Relaxed structures: La2Pt3NiSi4

In La2Pt3NiSi4, one Si atom in 12 (site 2 of 3) was replaced by Ge or As. All runs used one cell of 30 atoms, in which the atoms and the lattice relaxed.

La2Pt3NiSi4 (C222), relaxed in r2SCAN:
{"group": "C222", "cell": {"a": 6.007, "b": 6.032, "c": 9.857}, "sites": [["La", "4k", 0.25, 0.25, 0.749], ["Ni", "2a", 0, 0, 0], ["Pt", "2b", 0, 0.5, 0], ["Pt", "4k", 0.25, 0.25, 0.3774], ["Si", "2c", 0, 0.5, 0.5], ["Si", "2d", 0, 0, 0.5], ["Si", "4k", 0.25, 0.25, 0.1228]]}

La2Pt3NiSi4 (C222), relaxed in PBEsol:
{"group": "C222", "cell": {"a": 5.968, "b": 5.993, "c": 9.771}, "sites": [["La", "4k", 0.25, 0.25, 0.749], ["Ni", "2a", 0, 0, 0], ["Pt", "2b", 0, 0.5, 0], ["Pt", "4k", 0.25, 0.25, 0.3765], ["Si", "2c", 0, 0.5, 0.5], ["Si", "2d", 0, 0, 0.5], ["Si", "4k", 0.25, 0.25, 0.1237]]}

La2Pt3NiSi4 (C222), relaxed in HSE06:
{"group": "C222", "cell": {"a": 6.02, "b": 6.033, "c": 9.754}, "sites": [["La", "4k", 0.25, 0.25, 0.7469], ["Ni", "2a", 0, 0, 0], ["Pt", "2b", 0, 0.5, 0], ["Pt", "4k", 0.25, 0.25, 0.3775], ["Si", "2c", 0, 0.5, 0.5], ["Si", "2d", 0, 0, 0.5], ["Si", "4k", 0.25, 0.25, 0.1209]]}

Ge substituting for Si (site 2 of 3) in La2Pt3NiSi4 (C222), 1 in 12, relaxed in r2SCAN:
{"group": "C222", "cell": {"a": 6.047, "b": 18.077, "c": 9.848}, "sites": [["Ge", "2d", 0, 0, 0.5], ["La", "4k", 0.25, 0.25, 0.7506], ["La", "8l", 0.2492, 0.0832, 0.2511], ["Ni", "2a", 0, 0, 0], ["Ni", "4g", 0, 0.3342, 0], ["Pt", "2b", 0, 0.5, 0], ["Pt", "4g", 0, 0.1667, 0], ["Pt", "4k", 0.25, 0.25, 0.3759], ["Pt", "8l", 0.2442, 0.4142, 0.6241], ["Si", "2c", 0, 0.5, 0.5], ["Si", "4h", 0, 0.1677, 0.5], ["Si", "4h", 0, 0.3317, 0.5], ["Si", "4k", 0.25, 0.25, 0.1217], ["Si", "8l", 0.2493, 0.0829, 0.8778]]}

Ge substituting for Si (site 2 of 3) in La2Pt3NiSi4 (C222), 1 in 12, relaxed in PBEsol:
{"group": "C222", "cell": {"a": 6.007, "b": 17.957, "c": 9.771}, "sites": [["Ge", "2d", 0, 0, 0.5], ["La", "4k", 0.25, 0.25, 0.7503], ["La", "8l", 0.2492, 0.0832, 0.2509], ["Ni", "2a", 0, 0, 0], ["Ni", "4g", 0, 0.3338, 0], ["Pt", "2b", 0, 0.5, 0], ["Pt", "4g", 0, 0.1667, 0], ["Pt", "4k", 0.25, 0.25, 0.3752], ["Pt", "8l", 0.2442, 0.4144, 0.6252], ["Si", "2c", 0, 0.5, 0.5], ["Si", "4h", 0, 0.1674, 0.5], ["Si", "4h", 0, 0.3318, 0.5], ["Si", "4k", 0.25, 0.25, 0.1229], ["Si", "8l", 0.2494, 0.083, 0.877]]}

Ge substituting for Si (site 2 of 3) in La2Pt3NiSi4 (C222), 1 in 12, relaxed in HSE06:
{"group": "C222", "cell": {"a": 6.049, "b": 18.122, "c": 9.751}, "sites": [["Ge", "2d", 0, 0, 0.5], ["La", "4k", 0.25, 0.25, 0.7483], ["La", "8l", 0.2491, 0.0832, 0.2529], ["Ni", "2a", 0, 0, 0], ["Ni", "4g", 0, 0.3351, 0], ["Pt", "2b", 0, 0.5, 0], ["Pt", "4g", 0, 0.1673, 0], ["Pt", "4k", 0.25, 0.25, 0.3759], ["Pt", "8l", 0.2444, 0.4143, 0.624], ["Si", "2c", 0, 0.5, 0.5], ["Si", "4h", 0, 0.1676, 0.5], ["Si", "4h", 0, 0.3318, 0.5], ["Si", "4k", 0.25, 0.25, 0.1198], ["Si", "8l", 0.2478, 0.0827, 0.8799]]}

As substituting for Si (site 2 of 3) in La2Pt3NiSi4 (C222), 1 in 12, relaxed in r2SCAN:
{"group": "C222", "cell": {"a": 6.06, "b": 18.12, "c": 9.822}, "sites": [["As", "2d", 0, 0, 0.5], ["La", "4k", 0.25, 0.25, 0.7531], ["La", "8l", 0.2493, 0.0828, 0.2518], ["Ni", "2a", 0, 0, 0], ["Ni", "4g", 0, 0.3349, 0], ["Pt", "2b", 0, 0.5, 0], ["Pt", "4g", 0, 0.1657, 0], ["Pt", "4k", 0.25, 0.25, 0.3737], ["Pt", "8l", 0.2439, 0.4129, 0.6206], ["Si", "2c", 0, 0.5, 0.5], ["Si", "4h", 0, 0.1703, 0.5], ["Si", "4h", 0, 0.3302, 0.5], ["Si", "4k", 0.25, 0.25, 0.12], ["Si", "8l", 0.2499, 0.0824, 0.8769]]}

As substituting for Si (site 2 of 3) in La2Pt3NiSi4 (C222), 1 in 12, relaxed in PBEsol:
{"group": "C222", "cell": {"a": 6.019, "b": 17.988, "c": 9.742}, "sites": [["As", "2d", 0, 0, 0.5], ["La", "4k", 0.25, 0.25, 0.7526], ["La", "8l", 0.2494, 0.0828, 0.2515], ["Ni", "2a", 0, 0, 0], ["Ni", "4g", 0, 0.3346, 0], ["Pt", "2b", 0, 0.5, 0], ["Pt", "4g", 0, 0.1658, 0], ["Pt", "4k", 0.25, 0.25, 0.3733], ["Pt", "8l", 0.2443, 0.4133, 0.6222], ["Si", "2c", 0, 0.5, 0.5], ["Si", "4h", 0, 0.1697, 0.5], ["Si", "4h", 0, 0.3306, 0.5], ["Si", "4k", 0.25, 0.25, 0.1209], ["Si", "8l", 0.2498, 0.0824, 0.8761]]}

As substituting for Si (site 2 of 3) in La2Pt3NiSi4 (C222), 1 in 12, relaxed in HSE06:
{"group": "C222", "cell": {"a": 6.052, "b": 18.165, "c": 9.726}, "sites": [["As", "2d", 0, 0, 0.5], ["La", "4k", 0.25, 0.25, 0.7513], ["La", "8l", 0.249, 0.0826, 0.2537], ["Ni", "2a", 0, 0, 0], ["Ni", "4g", 0, 0.3366, 0], ["Pt", "2b", 0, 0.5, 0], ["Pt", "4g", 0, 0.1659, 0], ["Pt", "4k", 0.25, 0.25, 0.373], ["Pt", "8l", 0.2447, 0.4131, 0.6198], ["Si", "2c", 0, 0.5, 0.5], ["Si", "4h", 0, 0.1703, 0.5], ["Si", "4h", 0, 0.3302, 0.5], ["Si", "4k", 0.25, 0.25, 0.1171], ["Si", "8l", 0.2481, 0.0817, 0.8784]]}
